Crystal record: Ti4Ru5Ge (P4/mmm)

The starting structure is a calculated one from the Alexandria database (agm006110391).

How was it computed?
We optimised the atoms and lattice with plane-wave r2SCAN in our DFT code, keeping the symmetry. We then ran the hybrid HSE06 (our DFT code) on the result. For comparison we relaxed it with PBEsol (our DFT code).

Computing times, on virtual CPUs of a shared AMD EPYC server
Method | k-points | One run
r2SCAN (our DFT code) | 11×11×2 | 40 s on 1 CPU
r2SCAN (VASP) | 11×11×2 | not given
PBEsol (our DFT code) | 11×11×2 | 28 s on 1 CPU
v2-sregTM (VASP) | 11×11×2 | not given
r2SCAN (our DFT code, second run) | 11×11×2 | 38 s on 1 CPU
HSE06 (our DFT code) | 10×10×2 | 42 s on 6 CPUs
One run is the wall time to compute the 10-atom cell from scratch, at fixed geometry with those k-points, plus any analysis of its bands, orbitals and charges, which differs between methods.

HSE06 tends to make a metal's bands too wide and its moments too large, so a GGA is often nearer to measurement. The density of states is a broadened average over interpolated bands, and can be 20% or more from the value at the Fermi level itself.

Where are the atoms?
The crystal is tetragonal (P4/mmm). Its primitive cell in extended XYZ format, in Å:
10
Lattice="3.0624 0 0 0 3.0624 0 0 0 15.1669" pbc="T T T"
Ti 0 0 1.527
Ti 0 0 13.64
Ti 0 0 4.594
Ti 0 0 10.573
Ge 0 0 7.583
Ru 1.531 1.531 0
Ru 1.531 1.531 3.07
Ru 1.531 1.531 12.097
Ru 1.531 1.531 6.13
Ru 1.531 1.531 9.037

What does the calculation predict?
Formation energy (eV/atom): r2SCAN gives −0.749, PBEsol gives −0.685
Volume per atom (Å³): r2SCAN gives 14.22, PBEsol gives 13.97
Bulk modulus (GPa): PBEsol gives 237
Density of states at E_F (states/eV per atom): r2SCAN gives 0.20, HSE06 gives 0.13, PBEsol gives 0.24
Shear modulus (GPa): PBEsol gives 113
Debye temperature from elasticity (K): PBEsol gives 485

It has no band gap in r2SCAN, and the states at the Fermi level are mainly Ti d and Ru d. It has none in HSE06 either. With 14×14×3 k-points in place of 11×11×2, r2SCAN gives a density of states at E_F of 0.16 states/eV per atom. The machine-learned potential SevenNet-l3i5 disagrees on the shear modulus, giving 66 GPa.

What is known of its stability?
At 0 K, PBEsol finds no imaginary vibration at the zone centre.